Relaxed structures: Sc2RuPd

In Sc2RuPd, every Ru atom was replaced by Fe, Co, Ni or Ir. Each began in the structure of Sc2RuPd, and the atoms and the lattice relaxed within its symmetry.

Sc2RuPd (P4/mmm), relaxed in optB88-vdW (VASP):
{"group": "P4/mmm", "cell": {"a": 3.254, "c": 6.445}, "sites": [["Pd", "1d", 0.5, 0.5, 0.5], ["Ru", "1c", 0.5, 0.5, 0], ["Sc", "2g", 0, 0, 0.2379]]}

Sc2RuPd (P4/mmm), relaxed in rMS-RPBEl (VASP):
{"group": "P4/mmm", "cell": {"a": 3.276, "c": 6.446}, "sites": [["Pd", "1d", 0.5, 0.5, 0.5], ["Ru", "1c", 0.5, 0.5, 0], ["Sc", "2g", 0, 0, 0.2388]]}

Sc2RuPd (P4/mmm), relaxed in HISS (our DFT code):
{"group": "P4/mmm", "cell": {"a": 3.257, "c": 6.406}, "sites": [["Pd", "1d", 0.5, 0.5, 0.5], ["Ru", "1c", 0.5, 0.5, 0], ["Sc", "2g", 0, 0, 0.2355]]}

Sc2RuPd (P4/mmm), relaxed in rev-vdW-DF2 (CP2K):
{"group": "P4/mmm", "cell": {"a": 3.245, "c": 6.422}, "sites": [["Pd", "1d", 0.5, 0.5, 0.5], ["Ru", "1c", 0.5, 0.5, 0], ["Sc", "2g", 0, 0, 0.2381]]}

Sc2FePd (P4/mmm), relaxed in optB88-vdW (VASP):
{"group": "P4/mmm", "cell": {"a": 3.189, "c": 6.407}, "sites": [["Fe", "1c", 0.5, 0.5, 0], ["Pd", "1d", 0.5, 0.5, 0.5], ["Sc", "2g", 0, 0, 0.2311]]}

Sc2FePd (P4/mmm), relaxed in rMS-RPBEl (VASP):
{"group": "P4/mmm", "cell": {"a": 3.223, "c": 6.403}, "sites": [["Fe", "1c", 0.5, 0.5, 0], ["Pd", "1d", 0.5, 0.5, 0.5], ["Sc", "2g", 0, 0, 0.2329]]}

Sc2FePd (P4/mmm), relaxed in HSE06 (our DFT code):
{"group": "P4/mmm", "cell": {"a": 3.205, "c": 6.375}, "sites": [["Fe", "1c", 0.5, 0.5, 0], ["Pd", "1d", 0.5, 0.5, 0.5], ["Sc", "2g", 0, 0, 0.2309]]}

Sc2FePd (P4/mmm), relaxed in HISS (our DFT code):
{"group": "P4/mmm", "cell": {"a": 3.205, "c": 6.39}, "sites": [["Fe", "1c", 0.5, 0.5, 0], ["Pd", "1d", 0.5, 0.5, 0.5], ["Sc", "2g", 0, 0, 0.2301]]}

Sc2CoPd (P4/mmm), spin-polarized, relaxed in PBEsol (our DFT code):
{"group": "P4/mmm", "cell": {"a": 3.148, "c": 6.463}, "sites": [["Co", "1c", 0.5, 0.5, 0], ["Pd", "1d", 0.5, 0.5, 0.5], ["Sc", "2g", 0, 0, 0.2337]]}

Sc2CoPd (P4/mmm), spin-polarized, relaxed in optB88-vdW (VASP):
{"group": "P4/mmm", "cell": {"a": 3.178, "c": 6.529}, "sites": [["Co", "1c", 0.5, 0.5, 0], ["Pd", "1d", 0.5, 0.5, 0.5], ["Sc", "2g", 0, 0, 0.2331]]}

Sc2CoPd (P4/mmm), spin-polarized, relaxed in rMS-RPBEl (VASP):
{"group": "P4/mmm", "cell": {"a": 3.242, "c": 6.485}, "sites": [["Co", "1c", 0.5, 0.5, 0], ["Pd", "1d", 0.5, 0.5, 0.5], ["Sc", "2g", 0, 0, 0.2365]]}

Sc2CoPd (P4/mmm), spin-polarized, relaxed in HSE06 (our DFT code):
{"group": "P4/mmm", "cell": {"a": 3.253, "c": 6.489}, "sites": [["Co", "1c", 0.5, 0.5, 0], ["Pd", "1d", 0.5, 0.5, 0.5], ["Sc", "2g", 0, 0, 0.2373]]}

Sc2CoPd (P4/mmm), spin-polarized, relaxed in HISS (our DFT code):
{"group": "P4/mmm", "cell": {"a": 3.257, "c": 6.519}, "sites": [["Co", "1c", 0.5, 0.5, 0], ["Pd", "1d", 0.5, 0.5, 0.5], ["Sc", "2g", 0, 0, 0.2378]]}

Sc2NiPd (P4/mmm), relaxed in r2SCAN (our DFT code):
{"group": "P4/mmm", "cell": {"a": 3.195, "c": 6.547}, "sites": [["Ni", "1c", 0.5, 0.5, 0], ["Pd", "1d", 0.5, 0.5, 0.5], ["Sc", "2g", 0, 0, 0.2359]]}

Sc2NiPd (P4/mmm), relaxed in PBEsol (our DFT code):
{"group": "P4/mmm", "cell": {"a": 3.169, "c": 6.495}, "sites": [["Ni", "1c", 0.5, 0.5, 0], ["Pd", "1d", 0.5, 0.5, 0.5], ["Sc", "2g", 0, 0, 0.2361]]}

Sc2NiPd (P4/mmm), relaxed in optB88-vdW (VASP):
{"group": "P4/mmm", "cell": {"a": 3.202, "c": 6.546}, "sites": [["Ni", "1c", 0.5, 0.5, 0], ["Pd", "1d", 0.5, 0.5, 0.5], ["Sc", "2g", 0, 0, 0.2359]]}

Sc2NiPd (P4/mmm), relaxed in rMS-RPBEl (VASP):
{"group": "P4/mmm", "cell": {"a": 3.22, "c": 6.584}, "sites": [["Ni", "1c", 0.5, 0.5, 0], ["Pd", "1d", 0.5, 0.5, 0.5], ["Sc", "2g", 0, 0, 0.2372]]}

Sc2NiPd (P4/mmm), relaxed in HSE06 (our DFT code):
{"group": "P4/mmm", "cell": {"a": 3.235, "c": 6.444}, "sites": [["Ni", "1c", 0.5, 0.5, 0], ["Pd", "1d", 0.5, 0.5, 0.5], ["Sc", "2g", 0, 0, 0.2358]]}

Sc2NiPd (P4/mmm), relaxed in HISS (our DFT code):
{"group": "P4/mmm", "cell": {"a": 3.235, "c": 6.434}, "sites": [["Ni", "1c", 0.5, 0.5, 0], ["Pd", "1d", 0.5, 0.5, 0.5], ["Sc", "2g", 0, 0, 0.2354]]}

Sc2IrPd (P4/mmm), relaxed in PBEsol (our DFT code):
{"group": "P4/mmm", "cell": {"a": 3.142, "c": 6.802}, "sites": [["Ir", "1c", 0.5, 0.5, 0], ["Pd", "1d", 0.5, 0.5, 0.5], ["Sc", "2g", 0, 0, 0.2426]]}

Sc2IrPd (P4/mmm), relaxed in optB88-vdW (VASP):
{"group": "P4/mmm", "cell": {"a": 3.179, "c": 6.858}, "sites": [["Ir", "1c", 0.5, 0.5, 0], ["Pd", "1d", 0.5, 0.5, 0.5], ["Sc", "2g", 0, 0, 0.2424]]}

Sc2IrPd (P4/mmm), relaxed in rMS-RPBEl (VASP):
{"group": "P4/mmm", "cell": {"a": 3.182, "c": 6.887}, "sites": [["Ir", "1c", 0.5, 0.5, 0], ["Pd", "1d", 0.5, 0.5, 0.5], ["Sc", "2g", 0, 0, 0.2424]]}

Sc2IrPd (P4/mmm), relaxed in HSE06 (our DFT code):
{"group": "P4/mmm", "cell": {"a": 3.164, "c": 6.877}, "sites": [["Ir", "1c", 0.5, 0.5, 0], ["Pd", "1d", 0.5, 0.5, 0.5], ["Sc", "2g", 0, 0, 0.2419]]}

Sc2IrPd (P4/mmm), relaxed in HISS (our DFT code):
{"group": "P4/mmm", "cell": {"a": 3.157, "c": 6.891}, "sites": [["Ir", "1c", 0.5, 0.5, 0], ["Pd", "1d", 0.5, 0.5, 0.5], ["Sc", "2g", 0, 0, 0.2408]]}

Sc2IrPd (P4/mmm), relaxed in rev-vdW-DF2 (CP2K):
{"group": "P4/mmm", "cell": {"a": 3.172, "c": 6.817}, "sites": [["Ir", "1c", 0.5, 0.5, 0], ["Pd", "1d", 0.5, 0.5, 0.5], ["Sc", "2g", 0, 0, 0.2427]]}
